Crystal record: In3Ga2As3PSb (Cm)

This crystal was built from In3Ga2P4Sb (R3m; itself made from InP by substitution) by replacing 75% of the P by As in an ordered pattern.

Method
The geometry is from r2SCAN (VASP, 450 eV cutoff) under symmetry constraints. Values from PBEsol (VASP) follow a separate relaxation.

Computing times, on virtual CPUs of a shared Intel Xeon server
Method | k-points | One run
r2SCAN (VASP) | 5×3×5 | 3.9 min on 12 CPUs
PBEsol (VASP) | 5×3×5 | 2.8 min on 8 CPUs
MS0 (VASP) | 5×3×5 | 6.9 min on 6 CPUs
One run is the wall time to compute the 20-atom cell from scratch, at fixed geometry with those k-points, plus any analysis of its bands, orbitals and charges, which differs between methods.

The formation energy's elemental references include orthorhombic P.

Structure
The crystal is monoclinic (Cm). Its primitive cell in fractional coordinates:
a, b, c = 4.235, 7.307, 17.569 Å; α, β, γ = 94.1°, 96.92°, 90°
As 0.9267 0.9759 0.8533
As 0.8367 0.2814 0.6734
As 0.3369 0.776 0.6738
As 0.618 0.8754 0.2361
As 0.1182 0.3706 0.2363
As 0.0161 0.6706 0.0322
P 0.427 0.4739 0.854
P 0.5162 0.1733 0.0324
Ga 0.9972 0.0055 0.9944
Ga 0.4956 0.4916 0.9912
Ga 0.9075 0.3094 0.8151
Ga 0.408 0.7941 0.8161
In 0.3113 0.1027 0.6227
In 0.8093 0.6042 0.6185
In 0.6929 0.9016 0.3858
In 0.1931 0.3955 0.3862
In 0.0917 0.6963 0.1834
In 0.5897 0.1985 0.1794
Sb 0.2298 0.0759 0.4596
Sb 0.7281 0.5776 0.4561

Properties
Formation energy (eV/atom): r2SCAN gives −0.306, PBEsol gives −0.154
Volume per atom (Å³): r2SCAN gives 26.91, PBEsol gives 26.61

It has no band gap in r2SCAN. The hybrid HSE06 in the program VASP has no result, as it failed a test of convergence. The tight-binding model GFN1-xTB has no result, as it failed a test of convergence.

Stability
At 0 K, the machine-learned potential SevenNet-l3i5+D3(BJ) finds no imaginary vibration in a supercell of 40 atoms. Its r2SCAN energy of mixing from In3Ga2P4Sb and In3Ga2As4Sb in the R3m structure is +9 meV/atom.